Relaxed structures: Sc3GaN4

In Sc3GaN4, every Ga atom was replaced by Al or In. Each began in the structure of Sc3GaN4, and the atoms and the lattice relaxed within its symmetry.

Sc3AlN4 (R-3m), relaxed in PBEsol (VASP):
{"group": "R-3m", "cell": {"a": 3.1, "c": 60.415}, "sites": [["Al", "6c", 0, 0, 0.3736], ["N", "6c", 0, 0, 0.0588], ["N", "6c", 0, 0, 0.1882], ["N", "6c", 0, 0, 0.3118], ["N", "6c", 0, 0, 0.4353], ["Sc", "3a", 0, 0, 0], ["Sc", "3b", 0, 0, 0.5], ["Sc", "6c", 0, 0, 0.1235], ["Sc", "6c", 0, 0, 0.253]]}

Sc3InN4 (R-3m), relaxed in PBEsol (VASP):
{"group": "R-3m", "cell": {"a": 3.207, "c": 62.186}, "sites": [["In", "6c", 0, 0, 0.3754], ["N", "6c", 0, 0, 0.0641], ["N", "6c", 0, 0, 0.1873], ["N", "6c", 0, 0, 0.3134], ["N", "6c", 0, 0, 0.4381], ["Sc", "3a", 0, 0, 0], ["Sc", "3b", 0, 0, 0.5], ["Sc", "6c", 0, 0, 0.1254], ["Sc", "6c", 0, 0, 0.2493]]}

Sc3InN4 (R-3m), held on the lattice of Sc3GaN4, relaxed in PBEsol (VASP):
{"group": "R-3m", "cell": {"a": 3.137, "c": 60.511}, "sites": [["In", "6c", 0, 0, 0.3754], ["N", "6c", 0, 0, 0.0641], ["N", "6c", 0, 0, 0.1873], ["N", "6c", 0, 0, 0.3134], ["N", "6c", 0, 0, 0.4381], ["Sc", "3a", 0, 0, 0], ["Sc", "3b", 0, 0, 0.5], ["Sc", "6c", 0, 0, 0.1254], ["Sc", "6c", 0, 0, 0.2493]]}
